Crystal record: Sr2TiSnS6 (P-3m1)

The starting structure is that of BaTiS3 (P6_3/mmc), with Ba replaced by Sr and half of the Ti replaced by Sn in one ordered arrangement.

VASP relaxed the cell in PBEsol, with PBE PAW potentials (S, Ti_sv, Sr_sv, Sn_d), a 500 eV cutoff, Gaussian smearing of 0.1 eV. That geometry also served for the hybrid HSE06 (VASP), mBJ (VASP) and PBE (GPAW).

Computing times, on virtual CPUs of a shared server
Method | k-points | One run
PBEsol (VASP) | 6×6×6 | not given
PBE (GPAW) | 6×6×6 | 3.7 min on 2 CPUs
mBJ (VASP) | 6×6×6 | not given
HSE06 (VASP) | 3×3×3 | not given
One run is the wall time to compute the 10-atom cell from scratch, at fixed geometry with those k-points, plus any analysis of its bands, orbitals and charges, which differs between methods.

A machine-learned potential finds that this structure, once disturbed, distorts and gains at least 91 meV per atom. The formation energy's elemental references include the S8 molecule.

Band gap (eV): PBEsol gives 0.14, HSE06 gives 1.07, mBJ gives 0.87, PBE gives 0.23
Formation energy (eV/atom): PBEsol gives −1.257
Volume per atom (Å³): PBEsol gives 22.28
Harmonic-mean electron mass (m_e): mBJ gives 0.696
Harmonic-mean hole mass (m_e): mBJ gives 0.63

The PBEsol gap is so narrow that the bands may be crossed or inverted. The machine-learned potential MACE-MPA-0 has no result, as it relaxes the crystal to another structure.

The crystal is trigonal (P-3m1). Its primitive cell in fractional coordinates:
a, b, c = 6.623, 6.623, 5.866 Å; α, β, γ = 90°, 90°, 120°
S 0.8261 0.1739 0.7575
S 0.6521 0.8261 0.2425
S 0.1739 0.3479 0.2425
S 0.8261 0.6521 0.7575
S 0.1739 0.8261 0.2425
S 0.3479 0.1739 0.7575
Ti 0 0 0
Sr 0.3333 0.6667 0.7186
Sr 0.6667 0.3333 0.2814
Sn 0 0 0.5